Relaxed structures: CrRh2

Films of CrRh2 with (10-10) faces were cut to different thicknesses. Each has the bulk's composition, and bare surfaces. The in-plane lattice was held at the bulk's, and all atoms relaxed.

CrRh2 (P-62m), relaxed in PBEsol:
{"group": "P-62m", "cell": {"a": 7.067, "c": 2.664}, "sites": [["Cr", "1a", 0, 0, 0], ["Cr", "2d", "1/3", "2/3", 0.5], ["Rh", "3f", 0, 0.6372, 0], ["Rh", "3g", 0, 0.2984, 0.5]]}

The (10-10) surface of CrRh2 (P-62m), 6.1 Å film, spin-polarized, relaxed in r2SCAN (doubtful):
9
Lattice="7.0965 0 0 0 2.6783 0 0 0 17.4458" pbc="T T F"
Rh 2.278 0 6.576
Cr 0.006 1.339 6.594
Rh 4.556 1.339 6.853
Cr 3.599 0 8.723
Rh 6.123 0 8.723
Rh 1.433 1.339 8.723
Rh 4.556 1.339 10.593
Rh 2.278 0 10.869
Cr 0.006 1.339 10.852

The (10-10) surface of CrRh2 (P-62m), 6.1 Å film, spin-polarized, relaxed in PBEsol:
9
Lattice="7.0675 0 0 0 2.6636 0 0 0 17.4458" pbc="T T F"
Rh 2.239 0 6.602
Cr 0.01 1.332 6.716
Rh 4.552 1.332 6.88
Cr 3.586 0 8.723
Rh 6.101 0 8.723
Rh 1.448 1.332 8.723
Rh 4.552 1.332 10.566
Cr 0.01 1.332 10.73
Rh 2.239 0 10.844

The (10-10) surface of CrRh2 (P-62m), 12.2 Å film, spin-polarized, relaxed in r2SCAN (doubtful):
18
Lattice="7.0965 0 0 0 2.6783 0 0 0 23.5672" pbc="T T F"
Rh 2.263 0 6.489
Cr 0.011 1.339 6.523
Rh 4.56 1.339 6.754
Cr 3.58 0 8.604
Rh 6.133 0 8.634
Rh 1.46 1.339 8.686
Rh 4.589 1.339 10.49
Cr 7.092 1.339 10.744
Rh 2.246 0 10.94
Rh 5.794 0 12.627
Cr 3.544 1.339 12.823
Rh 1.041 1.339 13.077
Rh 2.584 0 14.933
Rh 5.009 1.339 14.881
Cr 0.032 0 14.964
Rh 1.012 1.339 16.813
Cr 3.559 1.339 17.045
Rh 5.811 0 17.078

The (10-10) surface of CrRh2 (P-62m), 12.2 Å film, spin-polarized, relaxed in PBEsol:
18
Lattice="7.0675 0 0 0 2.6636 0 0 0 23.5672" pbc="T T F"
Rh 2.225 0 6.595
Rh 4.548 1.332 6.84
Cr 7.066 1.332 6.757
Cr 3.579 0 8.653
Rh 6.105 0 8.77
Rh 1.462 1.332 8.753
Rh 4.576 1.332 10.54
Cr 0 1.332 10.77
Rh 2.243 0 10.949
Rh 5.777 0 12.618
Cr 3.534 1.332 12.797
Rh 1.042 1.332 13.027
Rh 2.572 0 14.798
Rh 4.995 1.332 14.814
Cr 0.045 0 14.914
Rh 1.014 1.332 16.727
Cr 3.532 1.332 16.81
Rh 5.759 0 16.973

The (10-10) surface of CrRh2 (P-62m), 18.4 Å film, spin-polarized, relaxed in r2SCAN (doubtful):
27
Lattice="7.0965 0 0 0 2.6783 0 0 0 29.6886" pbc="T T F"
Rh 2.259 0 6.403
Cr 0.012 1.339 6.437
Rh 4.558 1.339 6.665
Cr 3.579 0 8.516
Rh 6.132 0 8.542
Rh 1.459 1.339 8.603
Rh 4.592 1.339 10.398
Cr 7.087 1.339 10.654
Rh 2.245 0 10.852
Rh 5.794 0 12.538
Cr 3.554 1.339 12.738
Rh 1.048 1.339 12.98
Cr 0.011 0 14.844
Rh 2.599 0 14.844
Rh 5.005 1.339 14.844
Rh 1.048 1.339 16.708
Cr 3.554 1.339 16.951
Rh 5.794 0 17.15
Rh 2.245 0 18.836
Cr 7.087 1.339 19.034
Rh 4.592 1.339 19.291
Rh 6.132 0 21.146
Rh 1.459 1.339 21.085
Cr 3.579 0 21.173
Rh 4.558 1.339 23.023
Rh 2.259 0 23.286
Cr 0.012 1.339 23.251

The (10-10) surface of CrRh2 (P-62m), 18.4 Å film, spin-polarized, relaxed in PBEsol:
27
Lattice="7.0675 0 0 0 2.6636 0 0 0 29.6886" pbc="T T F"
Rh 2.226 0 6.596
Rh 4.547 1.332 6.841
Cr 7.063 1.332 6.753
Cr 3.578 0 8.655
Rh 6.104 0 8.772
Rh 1.459 1.332 8.752
Rh 4.581 1.332 10.542
Cr 0.001 1.332 10.771
Rh 2.252 0 10.946
Rh 5.779 0 12.618
Cr 3.535 1.332 12.81
Rh 1.05 1.332 13.018
Cr -0.001 0 14.844
Rh 2.564 0 14.844
Rh 4.962 1.332 14.844
Rh 1.05 1.332 16.67
Cr 3.535 1.332 16.879
Rh 5.779 0 17.07
Rh 2.252 0 18.743
Cr 0.001 1.332 18.918
Rh 4.581 1.332 19.147
Rh 6.104 0 20.916
Rh 1.459 1.332 20.936
Cr 3.578 0 21.033
Rh 4.547 1.332 22.848
Cr 7.063 1.332 22.935
Rh 2.226 0 23.093
